Relaxed structures: HfTi3O8

One point defect at a time was put into HfTi3O8: Hf-on-Ti antisite (site 2 of 2); O interstitial. The perfect cell has 36 atoms. Its lattice was held, and the atoms relaxed.

A neutral Hf-on-Ti antisite (site 2 of 2) in HfTi3O8 (C222), 36-atom cell, relaxed in r2SCAN (VASP):
36
Lattice="-5.4155 0 5.4216 2.7077 -4.9254 5.4216 2.7077 4.9254 5.4216" pbc="T T T"
Ti -2.687 0.003 2.726
O -1.384 -0.474 4.033
O 1.331 0.537 4.039
Ti 1.332 2.502 4.042
O 0 -2.083 5.422
Hf 0 0.016 5.422
O 0 2.141 5.422
O 2.682 2.817 5.406
O 1.326 -4.45 6.828
Ti 1.355 -2.466 6.797
O -4.072 -0.538 6.773
O 1.384 -0.474 6.81
O -1.331 0.537 6.804
Ti -1.332 2.502 6.801
O 0.012 -2.881 8.142
O -2.708 -2.14 8.132
O 2.687 -2.038 8.124
Hf -2.708 -0.006 8.132
Ti 2.687 0.003 8.118
O 2.696 2.044 8.123
O -2.708 2.131 8.132
O 0.021 2.888 8.141
O 4.006 -0.452 9.432
O 1.381 0.475 9.437
O -1.303 -4.471 9.461
Ti -1.332 -2.5 9.48
O -1.344 -0.538 9.492
Ti 1.352 2.459 9.468
Hf 5.391 -0.009 10.825
O -0.008 2.078 10.831
O -2.7 -2.847 10.855
O 0.026 -2.109 10.859
Hf 0.024 -0.009 10.861
O -1.405 0.454 12.225
Ti -1.376 2.425 12.206
O 1.409 -0.452 12.255

A neutral Hf-on-Ti antisite (site 2 of 2) in HfTi3O8 (C222), 36-atom cell, relaxed in PBEsol (VASP):
36
Lattice="-5.3972 0 5.4034 2.6986 -4.9202 5.4034 2.6986 4.9202 5.4034" pbc="T T T"
Ti -2.677 0.004 2.718
O -1.388 -0.477 4.025
O 1.316 0.542 4.015
Ti 1.325 2.5 4.028
O 0 -2.082 5.403
Hf 0 0.014 5.403
O 0 2.139 5.403
O 2.671 2.811 5.388
O -4.051 -0.541 6.741
O 1.325 -4.444 6.812
Ti 1.352 -2.465 6.774
O 1.388 -0.477 6.782
O -1.316 0.542 6.792
Ti -1.325 2.5 6.779
O 0.011 -2.877 8.114
O -2.699 -2.138 8.105
O 2.675 -2.034 8.096
Hf -2.699 -0.007 8.105
Ti 2.677 0.004 8.088
O 2.688 2.043 8.096
O -2.699 2.13 8.105
O 0.024 2.886 8.114
O -1.3 -4.464 9.425
Ti -1.326 -2.497 9.448
O 3.987 -0.453 9.399
O 1.373 0.477 9.399
Ti 1.346 2.455 9.437
O -1.346 -0.541 9.469
O -2.691 -2.844 10.818
O 0.028 -2.109 10.823
Hf 0.026 -0.009 10.828
Hf 5.371 -0.009 10.786
O -0.007 2.076 10.795
O 1.41 -0.453 12.215
O -1.399 0.456 12.188
Ti -1.373 2.423 12.166
